Magnetic moments of Mn4CoB2P (I4/mcm)

The starting structure is that of Fe4CoB2P (I4/mcm), with Fe replaced by Mn.

Method
VASP relaxed the atoms and the lattice in PBE, with PBE PAW potentials (B, P, Mn_pv, Co), a 520 eV cutoff, Gaussian smearing of 0.1 eV and 7×7×7 k-points along the computed cell's own vectors. The spins are collinear and spin–orbit coupling is left out, so no moment has an orbital part. An atom's moment is the part within a sphere round it, so the atoms' moments needn't add up to the cell's. In a test, such moments on V to Ni lay typically 0.2 to 0.4 μB from measured ordered moments.

Computing times, on virtual CPUs of a shared Intel Xeon server
Method | k-points | Work | Runs | Total CPU time
PBE (VASP) | 7×7×7 | 1 cell of 16 atoms, relaxed | 6 | 26 h
A total includes any relaxation, mostly from another method's geometry, and further runs for band edges, spin states, other properties or references, whose cells and meshes can differ.

The PBE formation energy is against the pure elements, each relaxed by the same method, and has no fitted corrections. In a test on known compounds, such values lay typically 0.05 eV per atom from measured enthalpies, and over 0.18 in one case of ten. It doesn't show whether the crystal is stable against other compounds.

Structure
The crystal is tetragonal (I4/mcm). Its 16-atom cell in fractional coordinates:
a, b, c = 6.498, 6.498, 6.498 Å; α, β, γ = 130.08°, 130.08°, 73.27°
B 0.8818 0.3818 0.2636
B 0.1182 0.6182 0.7364
B 0.3818 0.1182 0.5
B 0.6182 0.8818 0.5
P 0.25 0.25 0
P 0.75 0.75 0
Mn 0.5304 0.0304 0.8412
Mn 0.1892 0.6892 0.1588
Mn 0.0304 0.1892 0.5
Mn 0.6892 0.5304 0.5
Mn 0.4696 0.9696 0.1588
Mn 0.8108 0.3108 0.8412
Mn 0.9696 0.8108 0.5
Mn 0.3108 0.4696 0.5
Co 0.5 0.5 0
Co 0 0 0

Spin moments in μB, in the same order of atoms:
PBE: −0.12 −0.12 −0.12 −0.12 −0.09 −0.09 2.10 2.10 2.10 2.10 2.10 2.10 2.10 2.10 1.20 1.20

Results
Property | Method and value
Net spin moment of the 16-atom cell | PBE gives 18.45 μB
Formation energy | PBE gives −0.442 eV/atom
Volume | PBE gives 9.80 Å³ per atom

In PBE the state given has parallel spins, and no gap or one of under 0.1 eV. Its spins started with sizes of 4 μB on Mn and 2.5 μB on Co. The crystal was first relaxed from a start with parallel spins, and two other patterns of signs were then tried at that geometry. Both ended with much the same moments as the first. An order that wasn't tried may lie lower. The relaxation kept the symmetry of the atoms and their starting spins. Any distortions of under 0.02 Å were then averaged out.